Trigonal Ga7N2P2Sb3 from first principles

Ga7N2P2Sb3 was derived from In7N2P2Sb3 (R3m; itself made from InP by substitution) by replacing In by Ga.

We optimised the atoms and lattice with plane-wave r2SCAN in VASP, keeping the symmetry. For comparison we relaxed it with PBEsol (VASP) and the machine-learned potential PET-OMat-S.

Computing times, on virtual CPUs of a shared Intel Xeon server
Method | k-points | One run
r2SCAN (VASP) | 10×10×10 | 6.7 min on 16 CPUs
PBEsol (VASP) | 10×10×10 | 3.2 min on 16 CPUs
PET-OMat-S | n/a | under 1 s on 1 CPU
One run is the wall time to compute the 14-atom cell from scratch, at fixed geometry with those k-points, plus any analysis of its bands, orbitals and charges, which differs between methods.

A machine-learned potential finds that this structure, once disturbed, distorts and gains at least 45 meV per atom. The formation energy's elemental references include orthorhombic P. The density of states is a broadened average over interpolated bands, and can be 20% or more from the value at the Fermi level itself.

Property | Method and value
Formation energy (eV/atom) | r2SCAN gives −0.051, PBEsol gives 0.011, PET-OMat-S gives 0.015
Volume per atom (Å³) | r2SCAN gives 21.08, PBEsol gives 20.86, PET-OMat-S gives 21.71
Density of states within 0.4 eV of E_F (states/eV per atom) | r2SCAN gives 0.10, PBEsol gives 0.14

It has no band gap in r2SCAN.

At 0 K, PET-OMat-S finds almost no stiffness against one strain.

The crystal is trigonal (R3m). Its primitive cell in extended XYZ format, in Å:
14
Lattice="1.9459 3.3704 0 -1.9459 3.3704 0 0 -2.2469 22.4984" pbc="T T T"
N 0 2.247 13.419
N 0 4.494 10.977
P 0 0 16.175
P 0 2.247 4.329
Ga 0 4.494 22.259
Ga 0 0 18.484
Ga 0 2.247 15.352
Ga 0 4.494 12.903
Ga 0 0 10.551
Ga 0 2.247 6.675
Ga 0 4.494 3.564
Sb 0 4.494 19.664
Sb 0 0 7.85
Sb 0 4.494 0.911